Ru3Ir2NiAl2 (P4/mmm)

The starting structure is that of RuAl (Pm-3m), with 1/2 of the Al replaced by Ir and 1/4 of the Ru replaced by Ni in one ordered arrangement.

Method
Structure relaxed by r2SCAN in our DFT code. Also run on that structure: the hybrid HSE06 (our DFT code). Relaxed separately: PBEsol (our DFT code).

Computing times, on virtual CPUs of a shared AMD EPYC server
Method | k-points | One run
r2SCAN (our DFT code) | 15×15×3 | 48 s on 1 CPU
r2SCAN (VASP) | 15×15×3 | not given
PBEsol (our DFT code) | 15×15×3 | 39 s on 1 CPU
MS1 (VASP) | 15×15×3 | not given
r2SCAN+rVV10 (our DFT code) | 15×15×3 | 25 s on 1 CPU
HSE06 (our DFT code) | 14×14×3 | 36 s on 8 CPUs
HISS (our DFT code) | 14×14×3 | 41 s on 8 CPUs
One run is the wall time to compute the 8-atom cell from scratch, at fixed geometry with those k-points, plus any analysis of its bands, orbitals and charges, which differs between methods.

The properties listed below are for a state with no moment on Ni. HSE06 tends to make a metal's bands too wide and its moments too large, so a GGA is often nearer to measurement. The density of states is a broadened average over interpolated bands, and can be 20% or more from the value at the Fermi level itself.

Structure
The crystal is tetragonal (P4/mmm). Its primitive cell in JSON:
{"lattice_angstrom": [[2.7422, 0.0, 0.0], [0.0, 2.7422, 0.0], [0.0, 0.0, 14.0537]], "species": ["Al", "Al", "Ni", "Ru", "Ru", "Ru", "Ir", "Ir"], "fractional": [[0.0, 0.0, 0.3894], [0.0, 0.0, 0.6106], [0.5, 0.5, 0.5], [0.5, 0.5, 0.0], [0.5, 0.5, 0.2656], [0.5, 0.5, 0.7344], [0.0, 0.0, 0.8651], [0.0, 0.0, 0.1349]]}

Properties
Property | Method and value
Formation energy (eV/atom) | r2SCAN gives −0.303, PBEsol gives −0.285
Volume per atom (Å³) | r2SCAN gives 13.21, PBEsol gives 13.10
Bulk modulus (GPa) | PBEsol gives 264
Density of states at E_F (states/eV per atom) | r2SCAN gives 0.68, HSE06 gives 0.50, PBEsol gives 0.70

It has no band gap in r2SCAN, and the states at the Fermi level are mainly Ru d and Ir d. It has none in HSE06 or HISS either.

Stability
At 0 K, PBEsol finds no imaginary vibration at the zone centre, though the machine-learned potential SevenNet-0 finds it unstable, with imaginary vibration in a supercell of 32 atoms (down to 59i cm⁻¹).